Relaxed structures: GaAl3As3Sb

Biaxial strain was applied to GaAl3As3Sb in the (0001) plane. Positive strain is tensile. Indices refer to the conventional cell of the ordered crystal (P3m1). The atoms and the rest of the lattice relaxed, so that the only stress is the imposed one.

GaAl3As3Sb (P3m1), relaxed in MS2 (GPAW):
{"group": "P3m1", "cell": {"a": 4.092, "c": 13.493}, "sites": [["Al", "1b", "1/3", "2/3", 0.013], ["Al", "1c", "2/3", "1/3", 0.254], ["Al", "1c", "2/3", "1/3", 0.7383], ["As", "1b", "1/3", "2/3", 0.1959], ["As", "1b", "1/3", "2/3", 0.6808], ["As", "1c", "2/3", "1/3", 0.4372], ["Ga", "1b", "1/3", "2/3", 0.4973], ["Sb", "1c", "2/3", "1/3", 0.9355]]}

GaAl3As3Sb (P3m1), relaxed in B1WC (VASP):
{"group": "P3m1", "cell": {"a": 4.063, "c": 13.424}, "sites": [["Al", "1b", "1/3", "2/3", 0.0136], ["Al", "1c", "2/3", "1/3", 0.2544], ["Al", "1c", "2/3", "1/3", 0.7377], ["As", "1b", "1/3", "2/3", 0.1963], ["As", "1b", "1/3", "2/3", 0.68], ["As", "1c", "2/3", "1/3", 0.4378], ["Ga", "1b", "1/3", "2/3", 0.4972], ["Sb", "1c", "2/3", "1/3", 0.935]]}

GaAl3As3Sb (P3m1), -2.4% biaxial strain in the (0001) plane, relaxed in HSE06 (our DFT code):
{"group": "P3m1", "cell": {"a": 3.995, "c": 13.64}, "sites": [["Al", "1b", "1/3", "2/3", 0.0146], ["Al", "1c", "2/3", "1/3", 0.2555], ["Al", "1c", "2/3", "1/3", 0.7394], ["As", "1b", "1/3", "2/3", 0.1948], ["As", "1b", "1/3", "2/3", 0.6792], ["As", "1c", "2/3", "1/3", 0.4364], ["Ga", "1b", "1/3", "2/3", 0.4983], ["Sb", "1c", "2/3", "1/3", 0.9338]]}

GaAl3As3Sb (P3m1), -2.4% biaxial strain in the (0001) plane, relaxed in PBEsol (our DFT code):
{"group": "P3m1", "cell": {"a": 3.985, "c": 13.623}, "sites": [["Al", "1b", "1/3", "2/3", 0.0149], ["Al", "1c", "2/3", "1/3", 0.2559], ["Al", "1c", "2/3", "1/3", 0.739], ["As", "1b", "1/3", "2/3", 0.1951], ["As", "1b", "1/3", "2/3", 0.6787], ["As", "1c", "2/3", "1/3", 0.4368], ["Ga", "1b", "1/3", "2/3", 0.4984], ["Sb", "1c", "2/3", "1/3", 0.9332]]}

GaAl3As3Sb (P3m1), -2.4% biaxial strain in the (0001) plane, relaxed in r2SCAN (our DFT code):
{"group": "P3m1", "cell": {"a": 3.991, "c": 13.636}, "sites": [["Al", "1b", "1/3", "2/3", 0.0149], ["Al", "1c", "2/3", "1/3", 0.2557], ["Al", "1c", "2/3", "1/3", 0.739], ["As", "1b", "1/3", "2/3", 0.195], ["As", "1b", "1/3", "2/3", 0.6789], ["As", "1c", "2/3", "1/3", 0.4366], ["Ga", "1b", "1/3", "2/3", 0.4984], ["Sb", "1c", "2/3", "1/3", 0.9336]]}

GaAl3As3Sb (P3m1), -2.4% biaxial strain in the (0001) plane, relaxed in MS2 (GPAW):
{"group": "P3m1", "cell": {"a": 3.994, "c": 13.644}, "sites": [["Al", "1b", "1/3", "2/3", 0.0146], ["Al", "1c", "2/3", "1/3", 0.2554], ["Al", "1c", "2/3", "1/3", 0.7394], ["As", "1b", "1/3", "2/3", 0.1948], ["As", "1b", "1/3", "2/3", 0.6794], ["As", "1c", "2/3", "1/3", 0.4362], ["Ga", "1b", "1/3", "2/3", 0.4985], ["Sb", "1c", "2/3", "1/3", 0.9337]]}

GaAl3As3Sb (P3m1), -2.4% biaxial strain in the (0001) plane, relaxed in B1WC (VASP):
{"group": "P3m1", "cell": {"a": 3.966, "c": 13.581}, "sites": [["Al", "1b", "1/3", "2/3", 0.0152], ["Al", "1c", "2/3", "1/3", 0.256], ["Al", "1c", "2/3", "1/3", 0.7389], ["As", "1b", "1/3", "2/3", 0.1952], ["As", "1b", "1/3", "2/3", 0.6784], ["As", "1c", "2/3", "1/3", 0.4368], ["Ga", "1b", "1/3", "2/3", 0.4983], ["Sb", "1c", "2/3", "1/3", 0.9332]]}

GaAl3As3Sb (P3m1), -1.2% biaxial strain in the (0001) plane, relaxed in HSE06 (our DFT code):
{"group": "P3m1", "cell": {"a": 4.044, "c": 13.566}, "sites": [["Al", "1b", "1/3", "2/3", 0.0138], ["Al", "1c", "2/3", "1/3", 0.2547], ["Al", "1c", "2/3", "1/3", 0.7388], ["As", "1b", "1/3", "2/3", 0.1954], ["As", "1b", "1/3", "2/3", 0.68], ["As", "1c", "2/3", "1/3", 0.4369], ["Ga", "1b", "1/3", "2/3", 0.4977], ["Sb", "1c", "2/3", "1/3", 0.9347]]}

GaAl3As3Sb (P3m1), -1.2% biaxial strain in the (0001) plane, relaxed in PBEsol (our DFT code):
{"group": "P3m1", "cell": {"a": 4.034, "c": 13.544}, "sites": [["Al", "1b", "1/3", "2/3", 0.0141], ["Al", "1c", "2/3", "1/3", 0.255], ["Al", "1c", "2/3", "1/3", 0.7385], ["As", "1b", "1/3", "2/3", 0.1956], ["As", "1b", "1/3", "2/3", 0.6795], ["As", "1c", "2/3", "1/3", 0.4373], ["Ga", "1b", "1/3", "2/3", 0.4978], ["Sb", "1c", "2/3", "1/3", 0.9342]]}

GaAl3As3Sb (P3m1), -1.2% biaxial strain in the (0001) plane, relaxed in r2SCAN (our DFT code):
{"group": "P3m1", "cell": {"a": 4.04, "c": 13.565}, "sites": [["Al", "1b", "1/3", "2/3", 0.0141], ["Al", "1c", "2/3", "1/3", 0.2549], ["Al", "1c", "2/3", "1/3", 0.7385], ["As", "1b", "1/3", "2/3", 0.1955], ["As", "1b", "1/3", "2/3", 0.6797], ["As", "1c", "2/3", "1/3", 0.437], ["Ga", "1b", "1/3", "2/3", 0.4978], ["Sb", "1c", "2/3", "1/3", 0.9345]]}

GaAl3As3Sb (P3m1), -1.2% biaxial strain in the (0001) plane, relaxed in MS2 (GPAW):
{"group": "P3m1", "cell": {"a": 4.043, "c": 13.567}, "sites": [["Al", "1b", "1/3", "2/3", 0.0138], ["Al", "1c", "2/3", "1/3", 0.2547], ["Al", "1c", "2/3", "1/3", 0.7388], ["As", "1b", "1/3", "2/3", 0.1954], ["As", "1b", "1/3", "2/3", 0.6801], ["As", "1c", "2/3", "1/3", 0.4367], ["Ga", "1b", "1/3", "2/3", 0.4979], ["Sb", "1c", "2/3", "1/3", 0.9346]]}

GaAl3As3Sb (P3m1), -1.2% biaxial strain in the (0001) plane, relaxed in B1WC (VASP):
{"group": "P3m1", "cell": {"a": 4.014, "c": 13.501}, "sites": [["Al", "1b", "1/3", "2/3", 0.0144], ["Al", "1c", "2/3", "1/3", 0.2552], ["Al", "1c", "2/3", "1/3", 0.7383], ["As", "1b", "1/3", "2/3", 0.1957], ["As", "1b", "1/3", "2/3", 0.6792], ["As", "1c", "2/3", "1/3", 0.4373], ["Ga", "1b", "1/3", "2/3", 0.4977], ["Sb", "1c", "2/3", "1/3", 0.9341]]}

GaAl3As3Sb (P3m1), +1.2% biaxial strain in the (0001) plane, relaxed in HSE06 (our DFT code):
{"group": "P3m1", "cell": {"a": 4.142, "c": 13.428}, "sites": [["Al", "1b", "1/3", "2/3", 0.0123], ["Al", "1c", "2/3", "1/3", 0.2533], ["Al", "1c", "2/3", "1/3", 0.7379], ["As", "1b", "1/3", "2/3", 0.1962], ["As", "1b", "1/3", "2/3", 0.6814], ["As", "1c", "2/3", "1/3", 0.4377], ["Ga", "1b", "1/3", "2/3", 0.4967], ["Sb", "1c", "2/3", "1/3", 0.9365]]}

GaAl3As3Sb (P3m1), +1.2% biaxial strain in the (0001) plane, relaxed in PBEsol (our DFT code):
{"group": "P3m1", "cell": {"a": 4.132, "c": 13.395}, "sites": [["Al", "1b", "1/3", "2/3", 0.0125], ["Al", "1c", "2/3", "1/3", 0.2534], ["Al", "1c", "2/3", "1/3", 0.7375], ["As", "1b", "1/3", "2/3", 0.1967], ["As", "1b", "1/3", "2/3", 0.6811], ["As", "1c", "2/3", "1/3", 0.4381], ["Ga", "1b", "1/3", "2/3", 0.4967], ["Sb", "1c", "2/3", "1/3", 0.936]]}

GaAl3As3Sb (P3m1), +1.2% biaxial strain in the (0001) plane, relaxed in r2SCAN (our DFT code):
{"group": "P3m1", "cell": {"a": 4.138, "c": 13.434}, "sites": [["Al", "1b", "1/3", "2/3", 0.0125], ["Al", "1c", "2/3", "1/3", 0.2535], ["Al", "1c", "2/3", "1/3", 0.7376], ["As", "1b", "1/3", "2/3", 0.1963], ["As", "1b", "1/3", "2/3", 0.6811], ["As", "1c", "2/3", "1/3", 0.4377], ["Ga", "1b", "1/3", "2/3", 0.4969], ["Sb", "1c", "2/3", "1/3", 0.9362]]}

GaAl3As3Sb (P3m1), +1.2% biaxial strain in the (0001) plane, relaxed in MS2 (GPAW):
{"group": "P3m1", "cell": {"a": 4.141, "c": 13.423}, "sites": [["Al", "1b", "1/3", "2/3", 0.0122], ["Al", "1c", "2/3", "1/3", 0.2533], ["Al", "1c", "2/3", "1/3", 0.7378], ["As", "1b", "1/3", "2/3", 0.1963], ["As", "1b", "1/3", "2/3", 0.6815], ["As", "1c", "2/3", "1/3", 0.4376], ["Ga", "1b", "1/3", "2/3", 0.4968], ["Sb", "1c", "2/3", "1/3", 0.9364]]}

GaAl3As3Sb (P3m1), +1.2% biaxial strain in the (0001) plane, relaxed in B1WC (VASP):
{"group": "P3m1", "cell": {"a": 4.112, "c": 13.351}, "sites": [["Al", "1b", "1/3", "2/3", 0.0128], ["Al", "1c", "2/3", "1/3", 0.2537], ["Al", "1c", "2/3", "1/3", 0.7373], ["As", "1b", "1/3", "2/3", 0.1967], ["As", "1b", "1/3", "2/3", 0.6808], ["As", "1c", "2/3", "1/3", 0.4382], ["Ga", "1b", "1/3", "2/3", 0.4967], ["Sb", "1c", "2/3", "1/3", 0.9359]]}

GaAl3As3Sb (P3m1), +2.4% biaxial strain in the (0001) plane, relaxed in HSE06 (our DFT code):
{"group": "P3m1", "cell": {"a": 4.191, "c": 13.365}, "sites": [["Al", "1b", "1/3", "2/3", 0.0115], ["Al", "1c", "2/3", "1/3", 0.2526], ["Al", "1c", "2/3", "1/3", 0.7376], ["As", "1b", "1/3", "2/3", 0.1966], ["As", "1b", "1/3", "2/3", 0.6821], ["As", "1c", "2/3", "1/3", 0.438], ["Ga", "1b", "1/3", "2/3", 0.4963], ["Sb", "1c", "2/3", "1/3", 0.9373]]}

GaAl3As3Sb (P3m1), +2.4% biaxial strain in the (0001) plane, relaxed in PBEsol (our DFT code):
{"group": "P3m1", "cell": {"a": 4.181, "c": 13.326}, "sites": [["Al", "1b", "1/3", "2/3", 0.0119], ["Al", "1c", "2/3", "1/3", 0.2529], ["Al", "1c", "2/3", "1/3", 0.7368], ["As", "1b", "1/3", "2/3", 0.1972], ["As", "1b", "1/3", "2/3", 0.6817], ["As", "1c", "2/3", "1/3", 0.4386], ["Ga", "1b", "1/3", "2/3", 0.4961], ["Sb", "1c", "2/3", "1/3", 0.9368]]}

GaAl3As3Sb (P3m1), +2.4% biaxial strain in the (0001) plane, relaxed in r2SCAN (our DFT code):
{"group": "P3m1", "cell": {"a": 4.187, "c": 13.374}, "sites": [["Al", "1b", "1/3", "2/3", 0.0118], ["Al", "1c", "2/3", "1/3", 0.2529], ["Al", "1c", "2/3", "1/3", 0.7373], ["As", "1b", "1/3", "2/3", 0.1967], ["As", "1b", "1/3", "2/3", 0.6817], ["As", "1c", "2/3", "1/3", 0.438], ["Ga", "1b", "1/3", "2/3", 0.4965], ["Sb", "1c", "2/3", "1/3", 0.937]]}

GaAl3As3Sb (P3m1), +2.4% biaxial strain in the (0001) plane, relaxed in MS2 (GPAW):
{"group": "P3m1", "cell": {"a": 4.19, "c": 13.357}, "sites": [["Al", "1b", "1/3", "2/3", 0.0115], ["Al", "1c", "2/3", "1/3", 0.2527], ["Al", "1c", "2/3", "1/3", 0.7374], ["As", "1b", "1/3", "2/3", 0.1967], ["As", "1b", "1/3", "2/3", 0.6821], ["As", "1c", "2/3", "1/3", 0.438], ["Ga", "1b", "1/3", "2/3", 0.4963], ["Sb", "1c", "2/3", "1/3", 0.9372]]}

GaAl3As3Sb (P3m1), +2.4% biaxial strain in the (0001) plane, relaxed in B1WC (VASP):
{"group": "P3m1", "cell": {"a": 4.161, "c": 13.283}, "sites": [["Al", "1b", "1/3", "2/3", 0.012], ["Al", "1c", "2/3", "1/3", 0.2529], ["Al", "1c", "2/3", "1/3", 0.7368], ["As", "1b", "1/3", "2/3", 0.1971], ["As", "1b", "1/3", "2/3", 0.6815], ["As", "1c", "2/3", "1/3", 0.4385], ["Ga", "1b", "1/3", "2/3", 0.4963], ["Sb", "1c", "2/3", "1/3", 0.9368]]}

GaAl3As3Sb (P3m1), +2.4% biaxial strain in the (0001) plane, other dimensions held, relaxed in HSE06 (our DFT code):
{"group": "P3m1", "cell": {"a": 4.191, "c": 13.495}, "sites": [["Al", "1b", "1/3", "2/3", 0.0118], ["Al", "1c", "2/3", "1/3", 0.253], ["Al", "1c", "2/3", "1/3", 0.738], ["As", "1b", "1/3", "2/3", 0.1961], ["As", "1b", "1/3", "2/3", 0.6816], ["As", "1c", "2/3", "1/3", 0.4377], ["Ga", "1b", "1/3", "2/3", 0.4966], ["Sb", "1c", "2/3", "1/3", 0.9371]]}

GaAl3As3Sb (P3m1), +2.4% biaxial strain in the (0001) plane, other dimensions held, relaxed in PBEsol (our DFT code):
{"group": "P3m1", "cell": {"a": 4.181, "c": 13.468}, "sites": [["Al", "1b", "1/3", "2/3", 0.0122], ["Al", "1c", "2/3", "1/3", 0.2534], ["Al", "1c", "2/3", "1/3", 0.7373], ["As", "1b", "1/3", "2/3", 0.1967], ["As", "1b", "1/3", "2/3", 0.6812], ["As", "1c", "2/3", "1/3", 0.4382], ["Ga", "1b", "1/3", "2/3", 0.4964], ["Sb", "1c", "2/3", "1/3", 0.9366]]}

GaAl3As3Sb (P3m1), +2.4% biaxial strain in the (0001) plane, other dimensions held, relaxed in r2SCAN (our DFT code):
{"group": "P3m1", "cell": {"a": 4.187, "c": 13.498}, "sites": [["Al", "1b", "1/3", "2/3", 0.0121], ["Al", "1c", "2/3", "1/3", 0.2533], ["Al", "1c", "2/3", "1/3", 0.7377], ["As", "1b", "1/3", "2/3", 0.1963], ["As", "1b", "1/3", "2/3", 0.6813], ["As", "1c", "2/3", "1/3", 0.4377], ["Ga", "1b", "1/3", "2/3", 0.4968], ["Sb", "1c", "2/3", "1/3", 0.9368]]}

GaAl3As3Sb (P3m1), +2.4% biaxial strain in the (0001) plane, other dimensions held, relaxed in MS2 (GPAW):
{"group": "P3m1", "cell": {"a": 4.19, "c": 13.493}, "sites": [["Al", "1b", "1/3", "2/3", 0.0118], ["Al", "1c", "2/3", "1/3", 0.2531], ["Al", "1c", "2/3", "1/3", 0.7379], ["As", "1b", "1/3", "2/3", 0.1962], ["As", "1b", "1/3", "2/3", 0.6817], ["As", "1c", "2/3", "1/3", 0.4377], ["Ga", "1b", "1/3", "2/3", 0.4967], ["Sb", "1c", "2/3", "1/3", 0.937]]}

GaAl3As3Sb (P3m1), +2.4% biaxial strain in the (0001) plane, other dimensions held, relaxed in B1WC (VASP):
{"group": "P3m1", "cell": {"a": 4.161, "c": 13.424}, "sites": [["Al", "1b", "1/3", "2/3", 0.0123], ["Al", "1c", "2/3", "1/3", 0.2534], ["Al", "1c", "2/3", "1/3", 0.7373], ["As", "1b", "1/3", "2/3", 0.1966], ["As", "1b", "1/3", "2/3", 0.681], ["As", "1c", "2/3", "1/3", 0.4382], ["Ga", "1b", "1/3", "2/3", 0.4966], ["Sb", "1c", "2/3", "1/3", 0.9365]]}
